Crystal record: NaLa4NiO8 (Cmmm)

The starting structure is that of LiLa4CoO8 (Cmmm), with Co replaced by Ni, and Li replaced by Na.

VASP relaxed the atoms and the lattice in PBE+U, with PBE PAW potentials (O, Na_pv, Ni_pv, La), a 520 eV cutoff, Gaussian smearing of 0.05 eV, U = 6.2 eV on Ni d and 5×5×4 k-points along the computed cell's own vectors. r2SCAN was run once at that geometry, with no U, from the same starting spins. The spins are collinear and spin–orbit coupling is left out, so no moment has an orbital part. An atom's moment is the part within a sphere round it, so the atoms' moments needn't add up to the cell's. In a test, such moments on V to Ni lay typically 0.2 to 0.4 μB from measured ordered moments. In a test, a search of spin orders like the one below ended with antiparallel spins for three in four known antiferromagnets, and with parallel ones for seven in eight ferromagnets.

Computing times, on virtual CPUs of a shared server
Method | k-points | Work | Runs | Total CPU time
PBE+U (VASP) | 5×5×4 | 1 cell of 14 atoms, relaxed | 12 | 12 h
r2SCAN (VASP) | 5×5×4 | 1 cell of 14 atoms, fixed geometry | 1 | 38 min
A total includes any relaxation, mostly from another method's geometry, and further runs for band edges, spin states, other properties or references, whose cells and meshes can differ.

A machine-learned potential finds that the relaxed structure, once disturbed, distorts and gains about 22 meV per atom or more. The PBE+U formation energy is against the pure elements, each relaxed by the same method but with no U on Ni. It includes the fitted corrections of Wang et al. (2021) that the Materials Project uses: −0.687 eV for each O and −2.541 eV for each Ni. In a test on known compounds, such values lay typically 0.05 eV per atom from measured enthalpies, and over 0.18 in one case of ten. It doesn't show whether the crystal is stable against other compounds.

The crystal is orthorhombic (Cmmm). Its 14-atom cell in JSON:
{"lattice_angstrom": [[2.7556, -6.3705, 0.0], [2.7556, 6.3705, 0.0], [0.0, 0.0, 5.531]], "species": ["O", "O", "O", "O", "O", "O", "O", "O", "Na", "Ni", "La", "La", "La", "La"], "fractional": [[0.6841, 0.3159, 0.5], [0.3159, 0.6841, 0.5], [0.8195, 0.1805, 0.0], [0.1805, 0.8195, 0.0], [0.7641, 0.7641, 0.2335], [0.2359, 0.2359, 0.2335], [0.2359, 0.2359, 0.7665], [0.7641, 0.7641, 0.7665], [0.5, 0.5, 0.5], [0.0, 0.0, 0.0], [0.3622, 0.6378, 0.0], [0.6378, 0.3622, 0.0], [0.1377, 0.8623, 0.5], [0.8623, 0.1377, 0.5]]}

Spin moments in μB, in the same order of atoms:
PBE+U: 0.00 0.00 0.06 0.06 −0.03 −0.03 −0.03 −0.03 0.00 1.00 0.01 0.01 0.00 0.00
r2SCAN: 0.00 0.00 0.10 0.10 −0.01 −0.01 −0.01 −0.01 0.00 0.84 0.01 0.01 0.00 0.00

Property | Method and value
Net spin moment of the 14-atom cell | PBE+U gives 1.00 μB, r2SCAN gives 1.00 μB
Formation energy | PBE+U gives −3.071 eV/atom
Volume | PBE+U gives 13.87 Å³ per atom

In PBE+U the state given has parallel spins, and a gap at the computed k-points. Its spins started with sizes of 1 μB on Ni. The crystal was first relaxed from a start with parallel spins, and two other patterns of signs were then tried at that geometry. The first state is the one given. The nearest other had antiparallel spins that cancel, and lay within 1 meV per atom of Ni of it, above or below. So small a difference leaves the true order open. The relaxation kept the symmetry of the atoms and their starting spins. Any distortions of under 0.02 Å were then averaged out.